Relaxed structures: BaYbPBr

In BaYbPBr, every Br atom was replaced by Cl or I. Each began in the structure of BaYbPBr, and the atoms and the lattice relaxed within its symmetry.

BaYbPCl (R3m), held on the lattice of BaYbPBr, relaxed in PBE (VASP):
{"group": "R3m", "cell": {"a": 4.444, "c": 22.553}, "sites": [["Ba", "3a", 0, 0, 0.7378], ["Cl", "3a", 0, 0, 0.5092], ["P", "3a", 0, 0, 0.9904], ["Yb", "3a", 0, 0, 0.2626]]}
